Orthorhombic PTaF8 from first principles

PTaF8 was derived from SbTaF8 (C2/m; itself made from VF4 by substitution) by replacing Sb by As, then replacing As by P.

Method
The geometry is from PBE+D3(BJ) (VASP, 520 eV cutoff) under symmetry constraints. Single-point runs followed with the hybrid PBE0@PBE (GPAW). Values from the machine-learned potential PET-MAD-S 1.6+D3(BJ) follow a separate relaxation.

Computing times, on virtual CPUs of a shared server
Method | k-points | One run
PBE+D3(BJ) (VASP) | 6×6×4 | not given
r2SCAN (VASP) | 6×6×4 | not given
PBE0@PBE (GPAW) | 3×3×2 | 1.8 min on 2 CPUs
PET-MAD-S 1.6+D3(BJ) | n/a | under 1 s on 1 CPU
One run is the wall time to compute the 10-atom cell from scratch, at fixed geometry with those k-points, plus any analysis of its bands, orbitals and charges, which differs between methods.

A machine-learned potential finds that this structure, once disturbed, distorts and gains at least 249 meV per atom. The formation energy's elemental references include orthorhombic P.

Structure
The crystal is orthorhombic, Cmmm (No. 65), with a = 5.947 Å, b = 7.739 Å, c = 6.785 Å. Its sites are F 4i (0, 0.245, 0), 8o (0.218, 0, 0.215), 4j (0, 0.214, 1/2); P 2d (0, 0, 1/2); Ta 2a (0, 0, 0). Ta has 6 F at 1.89 to 1.95 Å.

Properties
Band gap (eV): PBE+D3(BJ) gives 2.49, PBE0@PBE gives 4.70
Formation energy (eV/atom): PBE+D3(BJ) gives −2.526, PET-MAD-S 1.6+D3(BJ) gives −2.728
Volume per atom (Å³): PBE+D3(BJ) gives 15.61, PET-MAD-S 1.6+D3(BJ) gives 14.61
Bulk modulus (GPa): PBE+D3(BJ) gives 13, PET-MAD-S 1.6+D3(BJ) gives 14
Shear modulus (GPa): PBE+D3(BJ) gives 6, PET-MAD-S 1.6+D3(BJ) gives 8

In PBE+D3(BJ) the gap is indirect; the valence edge is mainly F p and P s; the conduction edge is mainly P p and F p.

Stability
At 0 K, PBE+D3(BJ) finds it unstable, with imaginary vibration at the zone centre (down to 241i cm⁻¹).